Relaxed structures: CrPt2Cd

A uniaxial stress strained CrPt2Cd along [110]. Positive strain is tensile. The atoms and the rest of the lattice relaxed, so that the only stress is the imposed one.

CrPt2Cd (P4/mmm), spin-polarized, relaxed in PBEsol:
{"group": "P4/mmm", "cell": {"a": 2.787, "c": 7.764}, "sites": [["Cd", "1b", 0, 0, 0.5], ["Cr", "1a", 0, 0, 0], ["Pt", "2h", 0.5, 0.5, 0.2239]]}

CrPt2Cd (P4/mmm), -2.4% uniaxial strain along [110], spin-polarized, relaxed in r2SCAN:
{"group": "Cmmm", "cell": {"a": 3.93, "b": 4.059, "c": 7.809}, "sites": [["Cd", "2d", 0, 0, 0.5], ["Cr", "2a", 0, 0, 0], ["Pt", "4l", 0, 0.5, 0.2284]]}

CrPt2Cd (P4/mmm), -2.4% uniaxial strain along [110], spin-polarized, relaxed in PBEsol:
{"group": "Cmmm", "cell": {"a": 3.846, "b": 3.973, "c": 7.831}, "sites": [["Cd", "2d", 0, 0, 0.5], ["Cr", "2a", 0, 0, 0], ["Pt", "4l", 0, 0.5, 0.2237]]}

CrPt2Cd (P4/mmm), -1.2% uniaxial strain along [110], spin-polarized, relaxed in r2SCAN:
{"group": "Cmmm", "cell": {"a": 3.978, "b": 4.042, "c": 7.773}, "sites": [["Cd", "2d", 0, 0, 0.5], ["Cr", "2a", 0, 0, 0], ["Pt", "4l", 0, 0.5, 0.2285]]}

CrPt2Cd (P4/mmm), -1.2% uniaxial strain along [110], spin-polarized, relaxed in PBEsol:
{"group": "Cmmm", "cell": {"a": 3.894, "b": 3.956, "c": 7.797}, "sites": [["Cd", "2d", 0, 0, 0.5], ["Cr", "2a", 0, 0, 0], ["Pt", "4l", 0, 0.5, 0.2238]]}

CrPt2Cd (P4/mmm), +1.2% uniaxial strain along [110], spin-polarized, relaxed in r2SCAN:
{"group": "Cmmm", "cell": {"a": 4.015, "b": 4.075, "c": 7.699}, "sites": [["Cd", "2d", 0, 0, 0.5], ["Cr", "2a", 0, 0, 0], ["Pt", "4l", 0, 0.5, 0.2287]]}

CrPt2Cd (P4/mmm), +1.2% uniaxial strain along [110], spin-polarized, relaxed in PBEsol:
{"group": "Cmmm", "cell": {"a": 3.927, "b": 3.988, "c": 7.73}, "sites": [["Cd", "2d", 0, 0, 0.5], ["Cr", "2a", 0, 0, 0], ["Pt", "4l", 0, 0.5, 0.2241]]}

CrPt2Cd (P4/mmm), +2.4% uniaxial strain along [110], spin-polarized, relaxed in r2SCAN:
{"group": "Cmmm", "cell": {"a": 4.008, "b": 4.123, "c": 7.654}, "sites": [["Cd", "2d", 0, 0, 0.5], ["Cr", "2a", 0, 0, 0], ["Pt", "4l", 0, 0.5, 0.2289]]}

CrPt2Cd (P4/mmm), +2.4% uniaxial strain along [110], spin-polarized, relaxed in PBEsol:
{"group": "Cmmm", "cell": {"a": 3.916, "b": 4.036, "c": 7.695}, "sites": [["Cd", "2d", 0, 0, 0.5], ["Cr", "2a", 0, 0, 0], ["Pt", "4l", 0, 0.5, 0.2243]]}

CrPt2Cd (P4/mmm), +2.4% uniaxial strain along [110], other dimensions held, spin-polarized, relaxed in r2SCAN:
{"group": "Cmmm", "cell": {"a": 4.026, "b": 4.123, "c": 7.739}, "sites": [["Cd", "2d", 0, 0, 0.5], ["Cr", "2a", 0, 0, 0], ["Pt", "4l", 0, 0.5, 0.2285]]}

CrPt2Cd (P4/mmm), +2.4% uniaxial strain along [110], other dimensions held, spin-polarized, relaxed in PBEsol:
{"group": "Cmmm", "cell": {"a": 3.941, "b": 4.036, "c": 7.764}, "sites": [["Cd", "2d", 0, 0, 0.5], ["Cr", "2a", 0, 0, 0], ["Pt", "4l", 0, 0.5, 0.2235]]}
